Relaxed structures: Sn3Si5C4Ge4

In Sn3Si5C4Ge4 at 5 GPa, every Sn atom was replaced by Zr, Hf or Pb. Each began in the structure of Sn3Si5C4Ge4, and the atoms and the lattice relaxed at 5 GPa within its symmetry.

Sn3Si5C4Ge4 (P3m1), at 5 GPa, relaxed in PBEsol (VASP):
{"group": "P3m1", "cell": {"a": 3.551, "c": 24.421}, "sites": [["C", "1a", 0, 0, 0.1378], ["C", "1a", 0, 0, 0.6142], ["C", "1b", "1/3", "2/3", 0.2351], ["C", "1b", "1/3", "2/3", 0.4968], ["Ge", "1b", "1/3", "2/3", 0.0194], ["Ge", "1b", "1/3", "2/3", 0.7497], ["Ge", "1c", "2/3", "1/3", 0.3485], ["Ge", "1c", "2/3", "1/3", 0.8846], ["Si", "1a", 0, 0, 0.0606], ["Si", "1b", "1/3", "2/3", 0.1578], ["Si", "1b", "1/3", "2/3", 0.9245], ["Si", "1c", "2/3", "1/3", 0.2516], ["Si", "1c", "2/3", "1/3", 0.7891], ["Sn", "1a", 0, 0, 0.5258], ["Sn", "1b", "1/3", "2/3", 0.4086], ["Sn", "1b", "1/3", "2/3", 0.6439]]}

Zr3Si5C4Ge4 (P3m1), at 5 GPa, relaxed in r2SCAN (VASP):
{"group": "P3m1", "cell": {"a": 3.479, "c": 25.501}, "sites": [["C", "1a", 0, 0, 0.1315], ["C", "1a", 0, 0, 0.6167], ["C", "1b", "1/3", "2/3", 0.2267], ["C", "1b", "1/3", "2/3", 0.504], ["Ge", "1b", "1/3", "2/3", 0.0164], ["Ge", "1b", "1/3", "2/3", 0.7505], ["Ge", "1c", "2/3", "1/3", 0.342], ["Ge", "1c", "2/3", "1/3", 0.8855], ["Si", "1a", 0, 0, 0.0576], ["Si", "1b", "1/3", "2/3", 0.1538], ["Si", "1b", "1/3", "2/3", 0.9258], ["Si", "1c", "2/3", "1/3", 0.2495], ["Si", "1c", "2/3", "1/3", 0.7941], ["Zr", "1a", 0, 0, 0.5301], ["Zr", "1b", "1/3", "2/3", 0.4215], ["Zr", "1b", "1/3", "2/3", 0.6424]]}

Zr3Si5C4Ge4 (P3m1), at 5 GPa, relaxed in PBEsol (VASP):
{"group": "P3m1", "cell": {"a": 3.43, "c": 25.69}, "sites": [["C", "1a", 0, 0, 0.1334], ["C", "1a", 0, 0, 0.6139], ["C", "1b", "1/3", "2/3", 0.2276], ["C", "1b", "1/3", "2/3", 0.5015], ["Ge", "1b", "1/3", "2/3", 0.0177], ["Ge", "1b", "1/3", "2/3", 0.7476], ["Ge", "1c", "2/3", "1/3", 0.3418], ["Ge", "1c", "2/3", "1/3", 0.8854], ["Si", "1a", 0, 0, 0.0602], ["Si", "1b", "1/3", "2/3", 0.155], ["Si", "1b", "1/3", "2/3", 0.928], ["Si", "1c", "2/3", "1/3", 0.2498], ["Si", "1c", "2/3", "1/3", 0.795], ["Zr", "1a", 0, 0, 0.5292], ["Zr", "1b", "1/3", "2/3", 0.4207], ["Zr", "1b", "1/3", "2/3", 0.6411]]}

Hf3Si5C4Ge4 (P3m1), at 5 GPa, relaxed in r2SCAN (VASP):
{"group": "P3m1", "cell": {"a": 3.476, "c": 25.197}, "sites": [["C", "1a", 0, 0, 0.1324], ["C", "1a", 0, 0, 0.6159], ["C", "1b", "1/3", "2/3", 0.2287], ["C", "1b", "1/3", "2/3", 0.5069], ["Ge", "1b", "1/3", "2/3", 0.0158], ["Ge", "1b", "1/3", "2/3", 0.7471], ["Ge", "1c", "2/3", "1/3", 0.3453], ["Ge", "1c", "2/3", "1/3", 0.8833], ["Hf", "1a", 0, 0, 0.5298], ["Hf", "1b", "1/3", "2/3", 0.4241], ["Hf", "1b", "1/3", "2/3", 0.6394], ["Si", "1a", 0, 0, 0.0576], ["Si", "1b", "1/3", "2/3", 0.155], ["Si", "1b", "1/3", "2/3", 0.9242], ["Si", "1c", "2/3", "1/3", 0.2518], ["Si", "1c", "2/3", "1/3", 0.7909]]}

Hf3Si5C4Ge4 (P3m1), at 5 GPa, relaxed in PBEsol (VASP):
{"group": "P3m1", "cell": {"a": 3.423, "c": 25.489}, "sites": [["C", "1a", 0, 0, 0.1341], ["C", "1a", 0, 0, 0.613], ["C", "1b", "1/3", "2/3", 0.2291], ["C", "1b", "1/3", "2/3", 0.5034], ["Ge", "1b", "1/3", "2/3", 0.0173], ["Ge", "1b", "1/3", "2/3", 0.745], ["Ge", "1c", "2/3", "1/3", 0.3441], ["Ge", "1c", "2/3", "1/3", 0.8839], ["Hf", "1a", 0, 0, 0.5289], ["Hf", "1b", "1/3", "2/3", 0.4225], ["Hf", "1b", "1/3", "2/3", 0.639], ["Si", "1a", 0, 0, 0.0603], ["Si", "1b", "1/3", "2/3", 0.156], ["Si", "1b", "1/3", "2/3", 0.927], ["Si", "1c", "2/3", "1/3", 0.2515], ["Si", "1c", "2/3", "1/3", 0.7928]]}

Pb3Si5C4Ge4 (P3m1), at 5 GPa, relaxed in r2SCAN (VASP):
{"group": "P3m1", "cell": {"a": 3.516, "c": 26.818}, "sites": [["C", "1a", 0, 0, 0.1196], ["C", "1a", 0, 0, 0.6324], ["C", "1b", "1/3", "2/3", 0.21], ["C", "1b", "1/3", "2/3", 0.5156], ["Ge", "1b", "1/3", "2/3", 0.011], ["Ge", "1b", "1/3", "2/3", 0.7632], ["Ge", "1c", "2/3", "1/3", 0.3222], ["Ge", "1c", "2/3", "1/3", 0.8878], ["Pb", "1a", 0, 0, 0.5468], ["Pb", "1b", "1/3", "2/3", 0.4287], ["Pb", "1b", "1/3", "2/3", 0.6634], ["Si", "1a", 0, 0, 0.0494], ["Si", "1b", "1/3", "2/3", 0.141], ["Si", "1b", "1/3", "2/3", 0.9246], ["Si", "1c", "2/3", "1/3", 0.2318], ["Si", "1c", "2/3", "1/3", 0.8005]]}

Pb3Si5C4Ge4 (P3m1), at 5 GPa, relaxed in PBEsol (VASP):
{"group": "P3m1", "cell": {"a": 3.496, "c": 26.63}, "sites": [["C", "1a", 0, 0, 0.1226], ["C", "1a", 0, 0, 0.6295], ["C", "1b", "1/3", "2/3", 0.2133], ["C", "1b", "1/3", "2/3", 0.5122], ["Ge", "1b", "1/3", "2/3", 0.0124], ["Ge", "1b", "1/3", "2/3", 0.7608], ["Ge", "1c", "2/3", "1/3", 0.3258], ["Ge", "1c", "2/3", "1/3", 0.8874], ["Pb", "1a", 0, 0, 0.5434], ["Pb", "1b", "1/3", "2/3", 0.4247], ["Pb", "1b", "1/3", "2/3", 0.6604], ["Si", "1a", 0, 0, 0.0521], ["Si", "1b", "1/3", "2/3", 0.1435], ["Si", "1b", "1/3", "2/3", 0.9255], ["Si", "1c", "2/3", "1/3", 0.2346], ["Si", "1c", "2/3", "1/3", 0.7997]]}
